Computed properties of PbZrSe3 (Pnma)

This crystal was modelled from SrZrSe3 (Pnma) by replacing Sr by Pb.

The geometry is from r2SCAN (VASP, 450 eV cutoff) under symmetry constraints. Single-point runs followed with the hybrid HSE06 (VASP). Values from PBEsol (VASP) follow a separate relaxation.

Computing times, on virtual CPUs of a shared Intel Xeon server
Method | k-points | One run
r2SCAN (VASP) | 2×5×2 | not given
r2SCAN (GPAW) | 2×5×2 | 29 min on 8 CPUs
PBEsol (VASP) | 2×5×2 | not given
GLLB-SC (GPAW) | 2×5×2 | 2.2 min on 6 CPUs
TASK (GPAW) | 2×5×2 | 35 min on 8 CPUs
HSE03 (VASP) | 1×3×1 | not given
HSE06 (VASP) | 1×3×1 | not given
One run is the wall time to compute the 20-atom cell from scratch, at fixed geometry with those k-points, plus any analysis of its bands, orbitals and charges, which differs between methods.

An atom moved by 0.9 Å as the cell relaxed, so its bonds may not be those that it was built with. Spin-orbit coupling is left out of the properties listed below, though the crystal holds Pb.

The crystal is orthorhombic (Pnma). Its primitive cell in fractional coordinates:
a, b, c = 9.687, 3.943, 14.685 Å; α, β, γ = 90°, 90°, 90°
Se 0.7327 0.25 0.284
Se 0.2673 0.75 0.716
Se 0.7673 0.75 0.784
Se 0.2327 0.25 0.216
Se 0.828 0.25 0.0134
Se 0.172 0.75 0.9866
Se 0.672 0.75 0.5134
Se 0.328 0.25 0.4866
Se 0.9884 0.25 0.607
Se 0.0116 0.75 0.393
Se 0.5116 0.75 0.107
Se 0.4884 0.25 0.893
Pb 0.4636 0.25 0.6667
Pb 0.5364 0.75 0.3333
Pb 0.0364 0.75 0.1667
Pb 0.9636 0.25 0.8333
Zr 0.8379 0.25 0.4511
Zr 0.1621 0.75 0.5489
Zr 0.6621 0.75 0.9511
Zr 0.3379 0.25 0.0489

At 0 K, the machine-learned potential PET-OMAD-S finds no imaginary vibration in a supercell of 80 atoms.

Band gap (eV): r2SCAN gives 1.16, HSE06 gives 1.60, PBEsol gives 0.64
Formation energy (eV/atom): r2SCAN gives −1.211, PBEsol gives −0.995
Volume per atom (Å³): r2SCAN gives 28.05, PBEsol gives 26.31
Harmonic-mean electron mass (m_e): r2SCAN gives 0.740, PBEsol gives 0.636

In r2SCAN the gap is direct; the valence edge is mainly Se p; the conduction edge is mainly Zr d.